RhSiO4 (Cmmm)

This crystal was built from RhGeO4 (Cmmm) by replacing Ge by Si.

Our DFT code relaxed the cell in PBEsol, with our DFT code's soft PAW datasets, plane waves to 420 eV, Gaussian smearing of 0.1 eV. A copy was also relaxed with the hybrid HSE06 (our DFT code) and the machine-learned potential MACE-MPA-0.

Computing times, on virtual CPUs of a shared AMD EPYC server
Method | k-points | One run
PBEsol (our DFT code) | 8×8×12 | 31 s on 1 CPU
r2SCAN (our DFT code) | 8×8×12 | 23 s on 1 CPU
r2SCAN+SOC (VASP) | 8×8×12 | not given
HSE06 (our DFT code) | 7×7×10 | 59 s on 2 CPUs
RPA@r2SCAN (VASP) | n/a | not given
MACE-MPA-0 | n/a | under 1 s on 1 CPU
PBEsol+DMFT (w2dynamics) | 16×12×12 | not given
One run is the wall time to compute the 6-atom cell from scratch, at fixed geometry with those k-points, plus any analysis of its bands, orbitals and charges, which differs between methods. The RPA's time for a cell covers about twenty starts of its program, on the primitive cell and several k-meshes, which count as one run. DMFT's k-points and times are for primitive cells, which can have fewer atoms, and one run covers its bands and all the iterations of its loop.

HSE06 tends to make a metal's bands too wide and its moments too large, so a GGA is often nearer to measurement. The density of states is a broadened average over interpolated bands, and can be 20% or more from the value at the Fermi level itself.

The crystal is orthorhombic (Cmmm). Its primitive cell in POSCAR format:
RhSiO4
1.0
-3.0921 3.0862 0
3.0921 3.0862 0
0 0 -2.8576
O Si Rh
4 1 1
Direct
0.214 0.214 0.5
0.786 0.786 0.5
0.6814 0.3186 0
0.3186 0.6814 0
0.5 0.5 0.5
0 0 0

At 0 K, PBEsol finds no imaginary vibration at the zone centre, though MACE-MPA-0 finds almost no stiffness against one strain. The RPA's numerical error is about 5 meV per atom in a crystal with a clear gap and 15 in one without (40 in a magnetic metal), or at times three times that, so it doesn't resolve smaller differences. In RPA@r2SCAN (VASP), at the PBEsol geometry and so with some strain energy, this crystal's formation energy from the elements is −1.738 eV/atom.

Property | PBEsol | HSE06 | MACE-MPA-0
Formation energy (eV/atom) | −1.730 | −1.637 | −1.743
Volume per atom (Å³) | 9.09 | 8.99 | 9.49
Bulk modulus (GPa) | 283 | 302 | n/a
Density of states at E_F (states/eV per atom) | 0.39 | 0.27 | n/a
Shear modulus (GPa) | 137 | 147 | n/a
Debye temperature from elasticity (K) | 765 | 790 | n/a
Highest phonon at Γ (cm⁻¹) | 850 | 890 | 771

It has no band gap in PBEsol, and the states at the Fermi level are mainly O p and Rh d. It has none in HSE06 either. Dynamical mean-field theory (PBEsol+DMFT in w2dynamics; U = 4.5 eV and J = 0.67 eV on Rh d; a static U of 8 eV on O p) describes the paramagnet at 600 K. Such results depend on U and J, and some true Mott insulators stay metals. The paramagnet is a Fermi liquid. It has a mass enhancement of 1.4 and no large unscreened d moment.